Relaxed structures: RuCo3Ge3Si

One point defect at a time was put into RuCo3Ge3Si: Ru-on-Ge antisite; Ge-on-Ru antisite. The perfect cell has 32 atoms. Its lattice was held, and the atoms relaxed.

A neutral Ru-on-Ge antisite in RuCo3Ge3Si (R3), 32-atom cell, spin-polarized, relaxed in PBEsol:
32
Lattice="0 0 7.9413 -6.5389 3.7752 -2.6471 -6.5389 -3.7752 2.6471" pbc="T T T"
Si -6.534 3.71 -1.346
Ge -8.187 1.63 -0.412
Co -5.863 2.244 0.382
Si -6.512 0.006 1.332
Ru -9.767 1.893 1.629
Ge -8.215 -2.13 2.188
Ge -7.478 2.507 2.209
Ge -10.459 -0.351 2.265
Ge -3.824 -0.351 2.262
Co -5.811 -1.446 3.013
Co -8.094 0.092 2.976
Co -1.566 0.092 2.954
Co -5.563 1.318 3.027
Si -9.899 1.77 4.026
Ru -9.833 -1.871 4.215
Ge -7.546 -1.324 4.828
Ru -11.469 -0.059 4.817
Ge -7.183 1.497 4.839
Ge -4.902 -0.217 4.855
Co -5.643 -2.446 5.54
Co -2.58 0.506 5.572
Co -9.103 0.371 5.674
Co -4.904 2.008 5.685
Si -9.894 -1.803 6.605
Ru -6.565 -0.021 6.865
Ru -0.014 -0.005 6.873
Ge -10.826 0.587 7.446
Ge -7.098 -2.291 7.475
Ge -4.266 0.583 7.479
Co -8.951 -0.564 8.327
Co -2.366 -0.604 8.265
Co -4.868 -1.552 8.435

A neutral Ge-on-Ru antisite in RuCo3Ge3Si (R3), 32-atom cell, spin-polarized, relaxed in PBEsol:
{"group": "R3", "cell": {"a": 13.078, "c": 7.941}, "sites": [["Co", "9b", 0.0476, 0.1923, 0.9615], ["Co", "9b", 0.054, 0.7039, 0.9518], ["Co", "9b", 0.1302, 0.0112, 0.6197], ["Co", "9b", 0.1623, 0.4583, 0.9508], ["Ge", "3a", 0, 0, 0.1396], ["Ge", "9b", 0.0163, 0.3845, 0.3904], ["Ge", "9b", 0.0185, 0.8795, 0.4019], ["Ge", "9b", 0.0319, 0.8137, 0.7228], ["Ge", "9b", 0.1786, 0.7203, 0.7161], ["Ru", "9b", 0.1645, 0.3354, 0.4671], ["Si", "3a", 0, 0, 0.8211], ["Si", "9b", 0.0021, 0.4993, 0.8309]]}
